Orthorhombic BaIr2Tl5 from first principles

BaIr2Tl5 was derived from BaIr2In5 (Immm) by replacing In by Tl.

Method
VASP relaxed the cell in r2SCAN, with PBE PAW potentials (Ba_sv_GW, Ir, Tl_d), a 520 eV cutoff, Gaussian smearing of 0.1 eV. A copy was also relaxed with PBEsol (Quantum ESPRESSO) and the machine-learned potential MACE-MPA-0.

Computing times, on virtual CPUs of a shared Intel Xeon server
Method | k-points | One run
r2SCAN (VASP) | 10×10×10 | not given
r2SCAN (GPAW) | 10×10×10 | 17 min on 8 CPUs
PBEsol (Quantum ESPRESSO) | 10×10×10 | not given
MACE-MPA-0 | n/a | under 1 s on 1 CPU
One run is the wall time to compute the 8-atom cell from scratch, at fixed geometry with those k-points, plus any analysis of its bands, orbitals and charges, which differs between methods.

The density of states is a broadened average over interpolated bands, and can be 20% or more from the value at the Fermi level itself.

Structure
The crystal is orthorhombic (Immm). Its primitive cell in extended XYZ format, in Å:
8
Lattice="-2.26 3.9611 5.858 2.26 -3.9611 5.858 2.26 3.9611 -5.858" pbc="T T T"
Tl 0 3.961 0
Tl 0 1.65 4.07
Tl 2.26 2.311 1.788
Tl 2.26 2.311 -1.788
Tl 0 1.65 7.646
Ba 0 0 0
Ir 2.26 0 3.245
Ir 0 3.961 2.613

Properties
Formation energy (eV/atom): r2SCAN gives −0.018, PBEsol gives 0.050, MACE-MPA-0 gives 0.052
Volume per atom (Å³): r2SCAN gives 26.22, PBEsol gives 25.08, MACE-MPA-0 gives 26.88
Bulk modulus (GPa): MACE-MPA-0 gives 47
Density of states at E_F (states/eV per atom): r2SCAN gives 0.47, PBEsol gives 0.48

It has no band gap in r2SCAN.

Stability
At 0 K, MACE-MPA-0 finds it unstable, with imaginary vibration at the zone centre (down to 29i cm⁻¹).